Relaxed structures from a DFT study of H on Sb's site in GaSb (F-43m); H relaxed off the site, like an interstitial beside a vacancy

They can include metastable forms, forms that only their symmetry keeps from distorting, and reference structures, such as a clean host or a free molecule. Many lattices were held, and may come from another functional.

A supercell with the defect (32 Ga, 1 H and 31 Sb atoms, charge -2), relaxed in r2SCAN:
64
Lattice="0 12.2716 0 -12.2716 0 0 0 0 12.2716" pbc="T T T"
Ga -6.153 0.064 0.022
Ga -0.098 6.094 0.045
Ga -6.147 6.158 0.021
Ga -9.27 9.221 0.022
Ga -3.093 9.211 0.018
Ga -0.106 0.039 0.063
Ga -9.248 3.169 0.061
Ga -3.029 3.165 0.05
Ga -10.803 1.595 1.05
Sb -10.758 7.638 1.547
Sb -7.696 10.763 1.538
Sb -4.572 1.552 1.55
Sb -7.684 4.66 1.583
Sb -4.577 7.645 1.563
Sb -1.598 10.747 1.583
Sb -1.312 4.381 1.65
H -10.175 0.97 2.532
Ga -2.957 6.023 2.986
Ga -6.128 3.08 3.062
Ga -6.137 9.203 3.08
Ga -0.018 9.189 3.061
Ga -3.035 0.075 3.189
Ga -9.282 6.1 3.186
Ga -9.111 12.176 3.295
Sb -1.344 1.699 4.404
Sb -10.902 4.41 4.408
Sb -4.564 4.596 4.595
Sb -1.533 7.628 4.599
Sb -7.685 7.684 4.616
Sb -4.62 10.751 4.619
Sb -7.653 1.599 4.683
Sb -10.808 10.718 4.679
Ga -0.123 0.088 6.102
Ga -2.984 2.988 6.053
Ga -9.293 3.188 6.106
Ga -12.197 6.047 6.054
Ga -6.122 6.136 6.121
Ga -3.072 9.189 6.123
Ga -6.138 0.012 6.176
Ga -9.22 9.203 6.171
Sb -10.76 1.553 7.649
Sb -1.539 4.601 7.64
Sb -4.592 1.562 7.662
Sb -7.678 4.625 7.667
Sb -10.769 7.656 7.658
Sb -4.612 7.677 7.678
Sb -1.558 10.746 7.666
Sb -7.701 10.762 7.706
Ga -9.25 0.042 9.231
Ga -3.1 0.008 9.201
Ga -6.144 3.09 9.202
Ga -0.015 3.075 9.207
Ga -3.068 6.132 9.199
Ga -9.216 6.164 9.199
Ga -6.154 9.216 9.222
Ga -0.025 9.208 9.199
Sb -1.595 1.553 10.732
Sb -10.761 4.655 10.726
Sb -1.553 7.682 10.749
Sb -7.712 1.593 10.766
Sb -4.617 4.619 10.751
Sb -7.698 7.696 10.765
Sb -10.802 10.776 10.764
Sb -4.634 10.761 10.763

A supercell with the defect (108 Ga, 1 H and 107 Sb atoms, charge -2), relaxed in r2SCAN:
216
Lattice="0 18.4074 0 -18.4074 0 0 0 0 18.4074" pbc="T T T"
Ga -12.294 0.047 0.002
Ga -6.11 0.021 0.019
Ga -9.196 3.075 0.001
Ga -3.013 3.153 0.041
Ga -12.273 6.14 0.013
Ga -0.084 6.081 0.041
Ga -15.36 9.178 0.019
Ga -9.204 9.21 0.001
Ga -12.288 12.281 0.011
Ga -6.141 12.273 0.001
Ga -0.007 12.265 0.001
Ga -3.072 15.342 0.013
Ga -15.385 15.363 0.002
Ga -9.212 15.357 0.011
Ga -0.092 0.044 0.067
Ga -15.383 3.161 0.067
Ga -16.957 1.618 1.084
Sb -10.734 1.544 1.541
Sb -4.552 1.536 1.534
Sb -7.655 4.598 1.536
Sb -16.876 7.62 1.534
Sb -4.546 7.613 1.544
Sb -10.732 7.675 1.537
Sb -13.813 10.727 1.536
Sb -7.659 10.726 1.535
Sb -1.531 10.722 1.536
Sb -16.884 13.801 1.541
Sb -10.749 13.816 1.542
Sb -4.608 13.799 1.537
Sb -13.848 16.915 1.53
Sb -7.66 16.88 1.536
Sb -1.284 4.352 1.635
Sb -13.814 4.655 1.572
Sb -1.587 16.881 1.572
H -16.338 0.997 2.574
Ga -2.926 5.994 2.969
Ga -9.195 0.006 3.071
Ga -12.281 3.078 3.059
Ga -6.096 3.062 3.057
Ga -9.196 6.129 3.064
Ga -18.4 9.165 3.057
Ga -12.279 9.194 3.077
Ga -6.1 9.169 3.051
Ga -15.344 12.264 3.071
Ga -9.199 12.268 3.07
Ga -3.061 12.265 3.064
Ga -6.126 15.347 3.077
Ga -0.01 15.35 3.059
Ga -12.295 15.363 3.069
Ga -3.012 0.078 3.178
Ga -15.417 6.081 3.178
Ga -15.257 18.326 3.294
Sb -1.309 1.697 4.385
Sb -17.037 4.376 4.385
Sb -7.654 1.538 4.597
Sb -10.739 4.603 4.604
Sb -4.534 4.574 4.579
Sb -1.506 7.601 4.579
Sb -13.816 7.664 4.603
Sb -7.649 7.654 4.594
Sb -16.878 10.721 4.597
Sb -10.732 10.73 4.6
Sb -4.587 10.716 4.594
Sb -13.81 13.805 4.604
Sb -7.663 13.8 4.6
Sb -1.536 13.806 4.604
Sb -10.738 16.878 4.604
Sb -4.597 16.884 4.603
Sb -13.778 1.59 4.683
Sb -16.93 16.845 4.683
Ga -2.957 2.968 6.032
Ga -18.307 6.025 6.032
Ga -6.127 -0.001 6.142
Ga -0.11 0.084 6.093
Ga -9.193 3.068 6.128
Ga -15.423 3.178 6.093
Ga -12.279 6.139 6.139
Ga -6.088 6.105 6.099
Ga -15.338 9.196 6.142
Ga -9.188 9.192 6.126
Ga -3.037 9.157 6.099
Ga -12.266 12.269 6.133
Ga -6.123 12.256 6.126
Ga 0.001 12.262 6.128
Ga -9.2 15.335 6.133
Ga -3.071 15.348 6.139
Ga -12.252 0.008 6.158
Ga -15.346 15.321 6.158
Sb -16.876 1.536 7.636
Sb -4.565 1.541 7.635
Sb -1.518 4.586 7.614
Sb -16.881 7.632 7.635
Sb -10.721 1.54 7.685
Sb -13.813 4.602 7.67
Sb -7.646 4.598 7.653
Sb -10.727 7.665 7.665
Sb -4.586 7.653 7.654
Sb -13.805 10.739 7.671
Sb -7.662 10.73 7.665
Sb -1.531 10.713 7.653
Sb -16.88 13.788 7.685
Sb -10.738 13.806 7.672
Sb -4.598 13.795 7.665
Sb -13.809 16.876 7.675
Sb -7.672 16.872 7.671
Sb -1.534 16.881 7.67
Ga -15.358 0.019 9.189
Ga -3.074 -0.001 9.198
Ga -12.277 3.076 9.2
Ga -6.107 3.057 9.179
Ga 0.001 3.067 9.17
Ga -15.337 6.143 9.198
Ga -9.186 6.129 9.189
Ga -3.039 6.108 9.168
Ga -18.396 9.176 9.179
Ga -12.266 9.202 9.198
Ga -6.121 9.189 9.188
Ga -15.337 12.267 9.214
Ga -9.199 12.268 9.2
Ga -3.06 12.255 9.189
Ga -12.275 15.344 9.208
Ga -6.133 15.334 9.198
Ga -0.007 15.345 9.2
Ga -9.199 18.406 9.214
Sb -13.809 1.534 10.736
Sb -7.659 1.537 10.729
Sb -1.53 1.536 10.727
Sb -16.876 4.597 10.727
Sb -10.728 4.602 10.729
Sb -4.589 4.598 10.724
Sb -13.804 7.673 10.738
Sb -7.662 7.665 10.731
Sb -1.53 7.656 10.724
Sb -16.877 10.726 10.729
Sb -10.738 10.738 10.739
Sb -4.598 10.729 10.731
Sb -13.81 13.812 10.749
Sb -7.671 13.805 10.739
Sb -1.535 13.796 10.729
Sb -16.874 16.876 10.736
Sb -10.745 16.877 10.749
Sb -4.606 16.871 10.738
Ga -12.282 0.008 12.284
Ga -6.143 -0.001 12.269
Ga -0.002 0.006 12.269
Ga -15.345 3.071 12.269
Ga -9.198 3.069 12.267
Ga -3.059 3.067 12.268
Ga -12.264 6.137 12.264
Ga -6.126 6.129 12.261
Ga 0.002 6.128 12.268
Ga -15.337 9.211 12.269
Ga -9.199 9.201 12.267
Ga -3.06 9.195 12.261
Ga -12.273 12.275 12.277
Ga -6.132 12.268 12.267
Ga -0.001 12.267 12.267
Ga -9.206 15.342 12.277
Ga -3.068 15.333 12.264
Ga -15.347 15.351 12.284
Sb -16.882 1.542 13.811
Sb -10.742 1.543 13.813
Sb -4.614 1.537 13.793
Sb -13.806 4.61 13.798
Sb -7.669 4.603 13.803
Sb -1.533 4.6 13.813
Sb -16.877 7.681 13.793
Sb -10.738 7.672 13.807
Sb -4.6 7.667 13.798
Sb -13.811 10.745 13.815
Sb -7.672 10.739 13.806
Sb -1.535 10.736 13.803
Sb -16.883 13.81 13.813
Sb -10.746 13.813 13.816
Sb -4.605 13.805 13.807
Sb -13.824 16.891 13.83
Sb -7.678 16.878 13.815
Sb -1.542 16.873 13.798
Ga -3.082 0.006 15.323
Ga -12.285 3.077 15.348
Ga -6.131 3.076 15.341
Ga -9.202 6.136 15.341
Ga -3.071 6.139 15.343
Ga -15.345 6.15 15.323
Ga -12.275 9.206 15.346
Ga -6.133 9.202 15.336
Ga -0.007 9.199 15.341
Ga -9.207 12.276 15.344
Ga -3.068 12.271 15.341
Ga -6.137 15.344 15.346
Ga -0.008 15.354 15.348
Ga -15.36 0.021 15.372
Ga -9.21 0.011 15.352
Ga -0.001 3.069 15.366
Ga -15.35 12.279 15.352
Ga -12.284 15.352 15.351
Sb -7.661 1.535 16.88
Sb -1.585 1.539 16.862
Sb -13.85 1.587 16.907
Sb -10.741 4.606 16.879
Sb -4.6 4.6 16.875
Sb -16.88 4.653 16.862
Sb -13.809 7.67 16.876
Sb -7.67 7.673 16.876
Sb -1.533 7.668 16.875
Sb -16.876 10.728 16.88
Sb -10.747 10.748 16.881
Sb -4.606 10.738 16.876
Sb -13.825 13.826 16.89
Sb -7.681 13.814 16.881
Sb -1.539 13.808 16.879
Sb -16.927 16.918 16.907
Sb -10.759 16.892 16.89
Sb -4.602 16.876 16.876
Ga -6.123 6.141 18.404
Ga -3.072 9.192 18.404

A supercell with the defect (32 Ga, 1 H and 31 Sb atoms, charge -2), relaxed in HSE06 with r2SCAN's correction to the forces for the k-mesh:
64
Lattice="0 12.2056 0 -12.2056 0 0 0 0 12.2056" pbc="T T T"
Ga -6.104 0.048 0.008
Ga -0.097 0.016 0.044
Ga -9.17 3.148 0.044
Ga -2.998 3.132 0.037
Ga -0.081 6.049 0.037
Ga -6.094 6.11 0.008
Ga -3.059 9.145 0.008
Ga -9.203 9.155 0.008
Ga -10.726 1.571 1.036
Sb -4.536 1.531 1.529
Sb -10.685 7.588 1.529
Sb -4.537 7.588 1.543
Sb -7.638 10.69 1.517
Sb -1.292 4.344 1.628
Sb -7.622 4.628 1.565
Sb -1.576 10.673 1.565
H -10.117 0.963 2.54
Ga -6.079 3.052 3.038
Ga -2.925 5.976 2.96
Ga -0.001 9.129 3.038
Ga -6.088 9.138 3.051
Ga -3.008 0.061 3.158
Ga -9.215 6.059 3.158
Ga -9.041 12.092 3.272
Sb -1.33 1.671 4.375
Sb -10.825 4.381 4.375
Sb -7.593 1.576 4.649
Sb -4.522 4.559 4.562
Sb -7.626 7.631 4.581
Sb -1.508 7.574 4.562
Sb -10.729 10.645 4.649
Sb -4.579 10.678 4.581
Ga -2.954 2.958 6.013
Ga -12.113 6.005 6.013
Ga -0.105 0.073 6.061
Ga -9.227 3.156 6.061
Ga -6.074 6.089 6.078
Ga -9.151 9.139 6.132
Ga -3.038 9.125 6.078
Ga -6.088 12.202 6.132
Sb -10.686 1.533 7.597
Sb -4.551 1.538 7.609
Sb -7.621 4.585 7.614
Sb -1.513 4.565 7.587
Sb -10.691 7.603 7.609
Sb -4.572 7.624 7.626
Sb -1.533 10.673 7.614
Sb -7.64 10.692 7.656
Ga -12.203 3.049 9.147
Ga -6.093 3.059 9.139
Ga -9.148 6.116 9.14
Ga -3.035 6.086 9.137
Ga -0.008 9.144 9.139
Ga -3.065 12.199 9.14
Ga -9.184 0.029 9.17
Ga -6.102 9.153 9.162
Sb -1.569 1.532 10.659
Sb -7.651 1.573 10.692
Sb -10.686 4.621 10.659
Sb -4.575 4.579 10.679
Sb -7.636 7.64 10.694
Sb -1.527 7.627 10.679
Sb -10.727 10.703 10.692
Sb -4.588 10.688 10.694

A supercell with the defect (32 Ga, 1 H and 31 Sb atoms, charge -2), relaxed in PBEsol with r2SCAN's correction to the forces for the k-mesh:
64
Lattice="0 12.2541 0 -12.2541 0 0 0 0 12.2541" pbc="T T T"
Ga -6.13 0.052 0.011
Ga -2.998 3.145 0.041
Ga -6.118 6.135 0.009
Ga -0.082 6.061 0.041
Ga -9.244 9.193 0.011
Ga -3.072 9.181 0.009
Ga -0.103 0.031 0.068
Ga -9.222 3.166 0.068
Ga -10.843 1.652 1.082
Sb -4.54 1.533 1.535
Sb -10.723 7.605 1.535
Sb -7.667 10.731 1.521
Sb -7.65 4.652 1.581
Sb -4.539 7.603 1.551
Sb -1.588 10.714 1.581
Sb -1.241 4.305 1.658
H -10.18 0.99 2.56
Ga -6.097 3.059 3.046
Ga -2.91 5.973 2.968
Ga -12.25 9.16 3.046
Ga -6.106 9.169 3.061
Ga -3.002 0.076 3.185
Ga -9.268 6.065 3.185
Ga -9.087 12.15 3.277
Sb -1.285 1.732 4.349
Sb -10.922 4.349 4.349
Sb -4.53 4.573 4.577
Sb -1.509 7.594 4.577
Sb -7.66 7.657 4.598
Sb -4.593 10.724 4.598
Sb -7.625 1.587 4.667
Sb -10.777 10.689 4.667
Ga -2.95 2.969 6.028
Ga -12.16 6.013 6.028
Ga -0.108 0.091 6.069
Ga -9.282 3.171 6.069
Ga -6.092 6.114 6.098
Ga -3.051 9.155 6.098
Ga -9.187 9.178 6.156
Ga -6.115 12.25 6.156
Sb -10.728 1.538 7.624
Sb -4.564 1.548 7.632
Sb -7.654 4.599 7.629
Sb -1.517 4.581 7.62
Sb -10.738 7.628 7.632
Sb -1.535 10.719 7.629
Sb -4.59 7.654 7.658
Sb -7.674 10.738 7.69
Ga -9.224 0.033 9.214
Ga -12.249 3.058 9.188
Ga -6.124 3.067 9.176
Ga -9.179 6.142 9.167
Ga -3.048 6.111 9.177
Ga -6.129 9.192 9.2
Ga -0.004 9.187 9.176
Ga -3.079 12.242 9.167
Sb -1.579 1.532 10.699
Sb -10.722 4.643 10.699
Sb -4.593 4.595 10.725
Sb -7.669 7.672 10.738
Sb -1.531 7.657 10.725
Sb -4.608 10.733 10.738
Sb -7.696 1.585 10.75
Sb -10.775 10.76 10.75
